Relaxed structures: MnFe7

In MnFe7, every Fe atom was replaced by Co or Ni. Each began in the structure of MnFe7, and the atoms and the lattice relaxed within its symmetry.

MnCo7 (Im-3m), spin-polarized, relaxed in r2SCAN (VASP):
{"group": "Im-3m", "cell": {"a": 5.65}, "sites": [["Co", "6b", 0, 0, 0.5], ["Co", "8c", 0.25, 0.25, 0.25], ["Mn", "2a", 0, 0, 0]]}

MnCo7 (Im-3m), spin-polarized, relaxed in HSE06 (our DFT code):
{"group": "Im-3m", "cell": {"a": 5.763}, "sites": [["Co", "6b", 0, 0, 0.5], ["Co", "8c", 0.25, 0.25, 0.25], ["Mn", "2a", 0, 0, 0]]}

MnNi7 (Im-3m), spin-polarized, unstable to distortion according to a learned potential, relaxed in r2SCAN (VASP):
{"group": "Im-3m", "cell": {"a": 5.595}, "sites": [["Mn", "2a", 0, 0, 0], ["Ni", "6b", 0, 0, 0.5], ["Ni", "8c", 0.25, 0.25, 0.25]]}

MnNi7 (Im-3m), spin-polarized, unstable to distortion according to a learned potential, relaxed in HSE06 (our DFT code) (doubtful):
{"group": "Im-3m", "cell": {"a": 5.733}, "sites": [["Mn", "2a", 0, 0, 0], ["Ni", "6b", 0, 0, 0.5], ["Ni", "8c", 0.25, 0.25, 0.25]]}

MnNi7 (Im-3m), held on the lattice of MnFe7, spin-polarized, relaxed in PBEsol (our DFT code):
{"group": "Im-3m", "cell": {"a": 5.568}, "sites": [["Mn", "2a", 0, 0, 0], ["Ni", "6b", 0, 0, 0.5], ["Ni", "8c", 0.25, 0.25, 0.25]]}

MnNi7 (Im-3m), held on the lattice of MnFe7, spin-polarized, relaxed in r2SCAN (VASP):
{"group": "Im-3m", "cell": {"a": 5.787}, "sites": [["Mn", "2a", 0, 0, 0], ["Ni", "6b", 0, 0, 0.5], ["Ni", "8c", 0.25, 0.25, 0.25]]}

MnNi7 (Im-3m), held on the lattice of MnFe7, spin-polarized, relaxed in HSE06 (our DFT code) (doubtful):
{"group": "Im-3m", "cell": {"a": 5.905}, "sites": [["Mn", "2a", 0, 0, 0], ["Ni", "6b", 0, 0, 0.5], ["Ni", "8c", 0.25, 0.25, 0.25]]}
